Relaxed structures: HfPd

Superlattices of HfPd and HfCu were built with (100) interfaces. Each has n planes of Pd and then n of Cu, and n was varied. Each stands free: its atoms and lattice relaxed, so the two kinds of layer share one in-plane lattice. The two pure crystals are given unstrained, in the same structure.

HfPd (P4/nmm), relaxed in rSCAN (VASP):
{"group": "P4/nmm", "origin": 2, "cell": {"a": 3.396, "c": 6.26}, "sites": [["Hf", "2c", 0.25, 0.25, 0.8418], ["Pd", "2c", 0.25, 0.25, 0.3691]]}

Hf2CuPd (P4mm), 1 + 1 superlattice, relaxed in PBEsol (our DFT code):
{"group": "P4mm", "cell": {"a": 3.298, "c": 6.252}, "sites": [["Cu", "1b", 0.5, 0.5, 0.3879], ["Hf", "1a", 0, 0, 0.1581], ["Hf", "1b", 0.5, 0.5, 0.8472], ["Pd", "1a", 0, 0, 0.6068]]}

Hf2CuPd (P4mm), 1 + 1 superlattice, relaxed in rSCAN (VASP):
{"group": "P4mm", "cell": {"a": 3.316, "c": 6.283}, "sites": [["Cu", "1b", 0.5, 0.5, 0.3876], ["Hf", "1a", 0, 0, 0.1582], ["Hf", "1b", 0.5, 0.5, 0.8469], ["Pd", "1a", 0, 0, 0.6073]]}

Hf2CuPd (P4mm), 1 + 1 superlattice, relaxed in HSE06 (our DFT code):
{"group": "P4mm", "cell": {"a": 3.33, "c": 6.359}, "sites": [["Cu", "1b", 0.5, 0.5, 0.3907], ["Hf", "1a", 0, 0, 0.1563], ["Hf", "1b", 0.5, 0.5, 0.8468], ["Pd", "1a", 0, 0, 0.6062]]}

Hf2CuPd (P21/m), 2 + 2 superlattice, relaxed in PBEsol (our DFT code):
{"group": "P2_1/m", "cell": {"a": 6.255, "b": 3.304, "c": 6.588, "beta": 90.42}, "sites": [["Cu", "2e", 0.3914, 0.75, 0.61], ["Hf", "2e", 0.1511, 0.25, 0.3755], ["Hf", "2e", 0.1599, 0.25, 0.876], ["Pd", "2e", 0.3908, 0.75, 0.1433]]}

Hf2CuPd (P21/m), 2 + 2 superlattice, relaxed in HSE06 (our DFT code):
{"group": "P2_1/m", "cell": {"a": 6.333, "b": 3.349, "c": 6.668, "beta": 90.43}, "sites": [["Cu", "2e", 0.3922, 0.75, 0.6107], ["Hf", "2e", 0.1504, 0.25, 0.3737], ["Hf", "2e", 0.1605, 0.25, 0.8779], ["Pd", "2e", 0.3906, 0.75, 0.1438]]}

Hf2CuPd (Pmm2), 3 + 3 superlattice, relaxed in PBEsol (our DFT code):
{"group": "Pmm2", "cell": {"a": 3.306, "b": 9.879, "c": 6.26}, "sites": [["Cu", "1c", 0.5, 0, 0.3981], ["Cu", "2g", 0, 0.156, 0.6052], ["Hf", "1b", 0, 0.5, 0.1615], ["Hf", "1c", 0.5, 0, 0.8423], ["Hf", "2g", 0, 0.1627, 0.1526], ["Hf", "2h", 0.5, 0.331, 0.8431], ["Pd", "1b", 0, 0.5, 0.6225], ["Pd", "2h", 0.5, 0.3197, 0.387]]}

Hf2CuPd (Pmm2), 3 + 3 superlattice, relaxed in HSE06 (our DFT code):
{"group": "Pmm2", "cell": {"a": 3.348, "b": 10.018, "c": 6.335}, "sites": [["Cu", "1c", 0.5, 0, 0.3977], ["Cu", "2g", 0, 0.1568, 0.6047], ["Hf", "1b", 0, 0.5, 0.1629], ["Hf", "1c", 0.5, 0, 0.8447], ["Hf", "2g", 0, 0.1649, 0.1524], ["Hf", "2h", 0.5, 0.333, 0.8425], ["Pd", "1b", 0, 0.5, 0.6222], ["Pd", "2h", 0.5, 0.3201, 0.3867]]}

Hf2CuPd (P21/m), 4 + 4 superlattice, relaxed in r2SCAN (our DFT code):
{"group": "P2_1/m", "cell": {"a": 6.308, "b": 3.333, "c": 13.264, "beta": 90.2}, "sites": [["Cu", "2e", 0.3957, 0.75, 0.6768], ["Cu", "2e", 0.4003, 0.75, 0.4395], ["Hf", "2e", 0.1525, 0.25, 0.317], ["Hf", "2e", 0.1573, 0.25, 0.5602], ["Hf", "2e", 0.1581, 0.25, 0.0645], ["Hf", "2e", 0.1597, 0.25, 0.809], ["Pd", "2e", 0.3745, 0.75, 0.9362], ["Pd", "2e", 0.3869, 0.75, 0.2002]]}

Hf2CuPd (P21/m), 4 + 4 superlattice, relaxed in PBEsol (our DFT code):
{"group": "P2_1/m", "cell": {"a": 6.257, "b": 3.306, "c": 13.18, "beta": 90.21}, "sites": [["Cu", "2e", 0.3953, 0.75, 0.6778], ["Cu", "2e", 0.4007, 0.75, 0.4391], ["Hf", "2e", 0.1519, 0.25, 0.3174], ["Hf", "2e", 0.1574, 0.25, 0.56], ["Hf", "2e", 0.1574, 0.25, 0.0647], ["Hf", "2e", 0.1587, 0.25, 0.8086], ["Pd", "2e", 0.3746, 0.75, 0.9361], ["Pd", "2e", 0.3863, 0.75, 0.1994]]}

Hf2CuPd (P21/m), 4 + 4 superlattice, relaxed in HSE06 (our DFT code):
{"group": "P2_1/m", "cell": {"a": 6.341, "b": 3.35, "c": 13.346, "beta": 90.19}, "sites": [["Cu", "2e", 0.3963, 0.75, 0.6789], ["Cu", "2e", 0.3998, 0.75, 0.4387], ["Hf", "2e", 0.1514, 0.25, 0.3151], ["Hf", "2e", 0.1553, 0.25, 0.5606], ["Hf", "2e", 0.1587, 0.25, 0.0641], ["Hf", "2e", 0.1598, 0.25, 0.8107], ["Pd", "2e", 0.3751, 0.75, 0.9365], ["Pd", "2e", 0.3859, 0.75, 0.1989]]}

HfCu (P4/nmm), relaxed in PBEsol (our DFT code):
{"group": "P4/nmm", "origin": 2, "cell": {"a": 3.23, "c": 6.261}, "sites": [["Cu", "2c", 0.25, 0.25, 0.4025], ["Hf", "2c", 0.25, 0.25, 0.8421]]}

HfCu (P4/nmm), relaxed in rSCAN (VASP):
{"group": "P4/nmm", "origin": 2, "cell": {"a": 3.25, "c": 6.279}, "sites": [["Cu", "2c", 0.25, 0.25, 0.4024], ["Hf", "2c", 0.25, 0.25, 0.8425]]}

HfCu (P4/nmm), relaxed in HSE06 (our DFT code):
{"group": "P4/nmm", "origin": 2, "cell": {"a": 3.298, "c": 6.288}, "sites": [["Cu", "2c", 0.25, 0.25, 0.4018], ["Hf", "2c", 0.25, 0.25, 0.8436]]}
